Relaxed structures: SrYSb

The amount of P in SrYSb was varied, by putting it in place of one Sb atom in cells of 30 and 12 atoms. In each cell the atoms and the lattice relaxed.

SrYSb (I4/mmm), relaxed in PBEsol (VASP):
{"group": "I4/mmm", "cell": {"a": 4.732, "c": 17.152}, "sites": [["Sb", "4e", 0, 0, 0.373], ["Sr", "4e", 0, 0, 0.175], ["Y", "4c", 0, 0.5, 0]]}

SrYSb (I4/mmm), relaxed in GAM (VASP):
{"group": "I4/mmm", "cell": {"a": 4.838, "c": 17.71}, "sites": [["Sb", "4e", 0, 0, 0.3705], ["Sr", "4e", 0, 0, 0.1696], ["Y", "4c", 0, 0.5, 0]]}

P substituting for Sb in SrYSb (I4/mmm), 10% P, relaxed in r2SCAN (VASP):
{"group": "I4", "cell": {"a": 10.737, "c": 17.168}, "sites": [["P", "2a", 0, 0, 0.1867], ["Sb", "2a", 0, 0, 0.4278], ["Sb", "8c", 0.0994, 0.3012, 0.6724], ["Sb", "8c", 0.1001, 0.3003, 0.9268], ["Sr", "2a", 0, 0, 0.6251], ["Sr", "2a", 0, 0, 0.9791], ["Sr", "8c", 0.0983, 0.2931, 0.126], ["Sr", "8c", 0.0992, 0.2999, 0.4741], ["Y", "4b", 0, 0.5, 0.2993], ["Y", "8c", 0.0976, 0.8058, 0.2967], ["Y", "8c", 0.1018, 0.801, 0.7996]]}

P substituting for Sb in SrYSb (I4/mmm), 10% P, relaxed in PBEsol (VASP):
{"group": "I4", "cell": {"a": 10.516, "c": 17.047}, "sites": [["P", "2a", 0, 0, 0.1859], ["Sb", "2a", 0, 0, 0.4282], ["Sb", "8c", 0.0984, 0.3016, 0.6721], ["Sb", "8c", 0.1001, 0.3004, 0.9268], ["Sr", "2a", 0, 0, 0.6246], ["Sr", "2a", 0, 0, 0.9797], ["Sr", "8c", 0.098, 0.2908, 0.1255], ["Sr", "8c", 0.0993, 0.3001, 0.4749], ["Y", "4b", 0, 0.5, 0.2995], ["Y", "8c", 0.0968, 0.8064, 0.2967], ["Y", "8c", 0.1022, 0.801, 0.7995]]}

P substituting for Sb in SrYSb (I4/mmm), 10% P, relaxed in GAM (VASP):
{"group": "I4", "cell": {"a": 10.724, "c": 17.777}, "sites": [["P", "2a", 0, 0, 0.1975], ["Sb", "2a", 0, 0, 0.4323], ["Sb", "8c", 0.0966, 0.3028, 0.669], ["Sb", "8c", 0.0995, 0.301, 0.9271], ["Sr", "2a", 0, 0, 0.6297], ["Sr", "2a", 0, 0, 0.9692], ["Sr", "8c", 0.0955, 0.2805, 0.13], ["Sr", "8c", 0.1014, 0.3014, 0.47], ["Y", "4b", 0, 0.5, 0.2981], ["Y", "8c", 0.0966, 0.804, 0.3002], ["Y", "8c", 0.1038, 0.8002, 0.7975]]}

P substituting for Sb in SrYSb (I4/mmm), 25% P, relaxed in r2SCAN (VASP):
12
Lattice="-4.7654 4.7654 0 -4.7599 -4.7599 0 2.38 2.38 8.5108" pbc="T T T"
Sb -2.383 2.383 2.144
Sb -2.38 -2.38 2.19
Sr -4.763 0.003 2.933
Sr 0 0 3.078
Sr -2.383 2.383 5.549
Sr -2.38 -2.38 5.55
Sb -4.763 0.003 6.299
P 0 0 6.562
Y -2.337 -0.008 8.445
Y 0.008 2.337 8.445
Y -4.774 2.429 8.445
Y -2.429 4.774 8.445

P substituting for Sb in SrYSb (I4/mmm), 25% P, relaxed in PBEsol (VASP):
12
Lattice="-4.6651 4.6651 0 -4.6601 -4.6601 0 2.3301 2.3301 8.4335" pbc="T T T"
Sb -2.333 2.333 2.12
Sb -2.33 -2.33 2.175
Sr -4.663 0.003 2.922
Sr 0 0 3.084
Sr -2.33 -2.33 5.496
Sr -2.333 2.333 5.487
Sb -4.663 0.003 6.24
P 0 0 6.477
Y -2.279 -0.007 8.367
Y 0.007 2.279 8.367
Y -4.672 2.386 8.367
Y -2.386 4.672 8.367

P substituting for Sb in SrYSb (I4/mmm), 25% P, relaxed in GAM (VASP):
12
Lattice="-4.7737 4.7737 0 -4.7722 -4.7722 0 2.3861 2.3861 8.7155" pbc="T T T"
Sb -2.387 2.387 2.218
Sb -2.386 -2.386 2.266
Sr -4.773 0.001 2.944
Sr 0 0 3.077
Sr -2.386 -2.386 5.722
Sr -2.387 2.387 5.723
Sb -4.773 0.001 6.413
P 0 0 6.743
Y -2.345 -0.006 8.655
Y 0.006 2.345 8.655
Y -4.78 2.429 8.655
Y -2.429 4.78 8.655
